Relaxed structures: Li4Na2HgPb

Biaxial strain was applied to Li4Na2HgPb in the (001) plane. Positive strain is tensile. The atoms and the rest of the lattice relaxed, so that the only stress is the imposed one.

Li4Na2HgPb (P4/mmm), relaxed in SCAN (VASP):
{"group": "P4/mmm", "cell": {"a": 4.92, "c": 6.709}, "sites": [["Hg", "1b", 0, 0, 0.5], ["Li", "4i", 0, 0.5, 0.2549], ["Na", "1a", 0, 0, 0], ["Na", "1d", 0.5, 0.5, 0.5], ["Pb", "1c", 0.5, 0.5, 0]]}

Li4Na2HgPb (P4/mmm), relaxed in BLYP (SIESTA):
{"group": "P4/mmm", "cell": {"a": 5.026, "c": 6.772}, "sites": [["Hg", "1b", 0, 0, 0.5], ["Li", "4i", 0, 0.5, 0.2495], ["Na", "1a", 0, 0, 0], ["Na", "1d", 0.5, 0.5, 0.5], ["Pb", "1c", 0.5, 0.5, 0]]}

Li4Na2HgPb (P4/mmm), -0.8% biaxial strain in the (001) plane, relaxed in PBEsol (GPAW):
{"group": "P4/mmm", "cell": {"a": 4.931, "c": 6.73}, "sites": [["Hg", "1b", 0, 0, 0.5], ["Li", "4i", 0, 0.5, 0.245], ["Na", "1a", 0, 0, 0], ["Na", "1d", 0.5, 0.5, 0.5], ["Pb", "1c", 0.5, 0.5, 0]]}

Li4Na2HgPb (P4/mmm), -0.8% biaxial strain in the (001) plane, relaxed in BLYP (SIESTA):
{"group": "P4/mmm", "cell": {"a": 4.986, "c": 6.823}, "sites": [["Hg", "1b", 0, 0, 0.5], ["Li", "4i", 0, 0.5, 0.2497], ["Na", "1a", 0, 0, 0], ["Na", "1d", 0.5, 0.5, 0.5], ["Pb", "1c", 0.5, 0.5, 0]]}

Li4Na2HgPb (P4/mmm), +0.8% biaxial strain in the (001) plane, relaxed in PBEsol (GPAW):
{"group": "P4/mmm", "cell": {"a": 5.011, "c": 6.65}, "sites": [["Hg", "1b", 0, 0, 0.5], ["Li", "4i", 0, 0.5, 0.2447], ["Na", "1a", 0, 0, 0], ["Na", "1d", 0.5, 0.5, 0.5], ["Pb", "1c", 0.5, 0.5, 0]]}

Li4Na2HgPb (P4/mmm), +0.8% biaxial strain in the (001) plane, relaxed in BLYP (SIESTA):
{"group": "P4/mmm", "cell": {"a": 5.066, "c": 6.728}, "sites": [["Hg", "1b", 0, 0, 0.5], ["Li", "4i", 0, 0.5, 0.2493], ["Na", "1a", 0, 0, 0], ["Na", "1d", 0.5, 0.5, 0.5], ["Pb", "1c", 0.5, 0.5, 0]]}

Li4Na2HgPb (P4/mmm), +1.6% biaxial strain in the (001) plane, relaxed in PBEsol (GPAW):
{"group": "P4/mmm", "cell": {"a": 5.051, "c": 6.619}, "sites": [["Hg", "1b", 0, 0, 0.5], ["Li", "4i", 0, 0.5, 0.2447], ["Na", "1a", 0, 0, 0], ["Na", "1d", 0.5, 0.5, 0.5], ["Pb", "1c", 0.5, 0.5, 0]]}

Li4Na2HgPb (P4/mmm), +1.6% biaxial strain in the (001) plane, relaxed in SCAN (VASP):
{"group": "P4/mmm", "cell": {"a": 5.001, "c": 6.66}, "sites": [["Hg", "1b", 0, 0, 0.5], ["Li", "4i", 0, 0.5, 0.2543], ["Na", "1a", 0, 0, 0], ["Na", "1d", 0.5, 0.5, 0.5], ["Pb", "1c", 0.5, 0.5, 0]]}

Li4Na2HgPb (P4/mmm), +1.6% biaxial strain in the (001) plane, relaxed in BLYP (SIESTA):
{"group": "P4/mmm", "cell": {"a": 5.106, "c": 6.689}, "sites": [["Hg", "1b", 0, 0, 0.5], ["Li", "4i", 0, 0.5, 0.2493], ["Na", "1a", 0, 0, 0], ["Na", "1d", 0.5, 0.5, 0.5], ["Pb", "1c", 0.5, 0.5, 0]]}

Li4Na2HgPb (P4/mmm), +1.6% biaxial strain in the (001) plane, other dimensions held, relaxed in PBEsol (GPAW):
{"group": "P4/mmm", "cell": {"a": 5.051, "c": 6.687}, "sites": [["Hg", "1b", 0, 0, 0.5], ["Li", "4i", 0, 0.5, 0.2442], ["Na", "1a", 0, 0, 0], ["Na", "1d", 0.5, 0.5, 0.5], ["Pb", "1c", 0.5, 0.5, 0]]}

Li4Na2HgPb (P4/mmm), +1.6% biaxial strain in the (001) plane, other dimensions held, relaxed in BLYP (SIESTA):
{"group": "P4/mmm", "cell": {"a": 5.106, "c": 6.779}, "sites": [["Hg", "1b", 0, 0, 0.5], ["Li", "4i", 0, 0.5, 0.249], ["Na", "1a", 0, 0, 0], ["Na", "1d", 0.5, 0.5, 0.5], ["Pb", "1c", 0.5, 0.5, 0]]}
